Relaxed structures: InAlPAs

Films of InAlPAs with (11-20) faces were cut to different thicknesses. Each has the bulk's composition, and bare surfaces. Indices refer to the conventional cell of the ordered crystal (R3m). The in-plane lattice was held at the bulk's, and all atoms relaxed.

InAlPAs (R3m), relaxed in LDA (VASP):
{"group": "R3m", "cell": {"a": 4.061, "c": 19.823}, "sites": [["Al", "3a", 0, 0, 0.9982], ["As", "3a", 0, 0, 0.3702], ["In", "3a", 0, 0, 0.5018], ["P", "3a", 0, 0, 0.8799]]}

The (11-20) surface of InAlPAs (R3m), 4.1 Å film, relaxed in LDA (VASP):
8
Lattice="7.0113 0.0007 0 -2.3532 6.629 0 0 0 15.0263" pbc="T T F"
P 0.886 4.215 6.247
As 5.745 1.017 6.28
Al -0.962 3.226 7.236
In 1.306 6.459 7.241
In 2.483 3.145 7.785
Al -2.138 6.54 7.791
As 4.568 4.331 8.746
P 2.062 0.9 8.779

The (11-20) surface of InAlPAs (R3m), 6.1 Å film, relaxed in LDA (VASP):
12
Lattice="7.0113 0.0007 0 -2.3532 6.629 0 0 0 17.0526" pbc="T T F"
P 1.074 4.076 6.245
As 5.962 0.869 6.301
In 1.286 6.49 6.819
Al -0.961 3.21 6.917
Al 6.833 0.194 8.526
P 2.083 0.892 8.526
In 2.082 3.422 8.526
As 4.57 4.324 8.526
Al -0.961 3.21 10.135
In 1.286 6.49 10.233
As 5.962 0.869 10.752
P 1.074 4.076 10.808

The (11-20) surface of InAlPAs (R3m), 8.1 Å film, relaxed in LDA (VASP):
16
Lattice="7.0113 0.0007 0 -2.3532 6.629 0 0 0 19.0788" pbc="T T F"
P 1.07 4.08 6.207
As 5.957 0.869 6.296
In 1.333 6.445 6.947
Al -0.904 3.18 7.014
Al 6.915 0.124 8.421
In 2.18 3.367 8.37
P 2.135 0.859 8.591
As 4.629 4.281 8.586
As 5.806 0.967 10.493
P 0.958 4.174 10.487
In 3.356 0.053 10.709
Al 5.738 3.439 10.658
In 2.51 3.13 12.132
Al -2.081 6.494 12.064
As 4.781 4.184 12.783
P 2.247 0.765 12.872
